Crystal record: Ga3BN2P2 (P-4m2)

Ga3BN2P2 was derived from Al3BN2P2 (P-4m2; itself made from AlN by substitution) by replacing Al by Ga.

Method
r2SCAN: meta-GGA DFT (VASP), gave the structure
HSE06: hybrid DFT (VASP), at the r2SCAN geometry

Computing times, on virtual CPUs of a shared Intel Xeon server
Method | k-points | One run
r2SCAN (VASP) | 11×11×4 | not given
rSCAN (GPAW) | 11×11×4 | 6.7 min on 2 CPUs
OFR2 (VASP) | 11×11×4 | not given
HSE06 (VASP) | 10×10×4 | not given
r2SCANh (VASP) | 6×6×2 | not given
One run is the wall time to compute the 8-atom cell from scratch, at fixed geometry with those k-points, plus any analysis of its bands, orbitals and charges, which differs between methods. HSE06 (VASP) takes its exact exchange from every second k-point along each axis.

The formation energy's elemental references include orthorhombic P. A mobility here is the drift mobility that phonons alone allow, with no impurities, defects or alloy disorder; a Hall mobility can be 0.6 to 2 times that. It is from the Boltzmann equation at the r2SCAN geometry, with bands fitted to a separate HSE06 run and spin–orbit coupling added. The phonons and couplings are PBEsol's, as the program for them takes no meta-GGA. The phonons are adjusted to match the speeds of sound and zone-centre vibrations of r2SCAN (VASP), and PBEsol's permittivity is lowered by a rule tuned to measured ones. In tests with r2SCAN the mobility was 0.7 to 1.2 times the highest measured one for the purest crystals (Si, Ge, GaAs and InP). Across 33 crystals this ratio was typically 1.3, as it was with PBEsol, and between 0.8 and 5 in four cases out of five. A change of under about 10% can be numerical.

Structure
{"space_group": "P-4m2 (No. 115)", "abc_angstrom": [3.358, 3.358, 9.536], "angles": [90, 90, 90], "sites": [["B", "1c", 0.5, 0.5, 0.5], ["N", "2g", 0, 0.5, 0.1106], ["Ga", "2e", 0, 0, 0.224], ["Ga", "1b", 0.5, 0.5, 0], ["P", "2g", 0.5, 0, 0.3853]]}

Properties
Band gap (eV): r2SCAN gives 0.53, HSE06 gives 1.09
Formation energy (eV/atom): r2SCAN gives −0.397
Volume per atom (Å³): r2SCAN gives 13.44
Electron mobility at 300 K (mean over directions), in cm²/(V s): r2SCAN gives 1204

In r2SCAN the gap is direct; the valence edge is mainly P p. The machine-learned potential MACE-MPA-0 disagrees on the formation energy, giving −0.239 eV/atom. PBEsol in the program Quantum ESPRESSO disagrees on the band gap, giving 0.21 eV.

Stability
At 0 K, r2SCAN finds no imaginary vibration at the zone centre.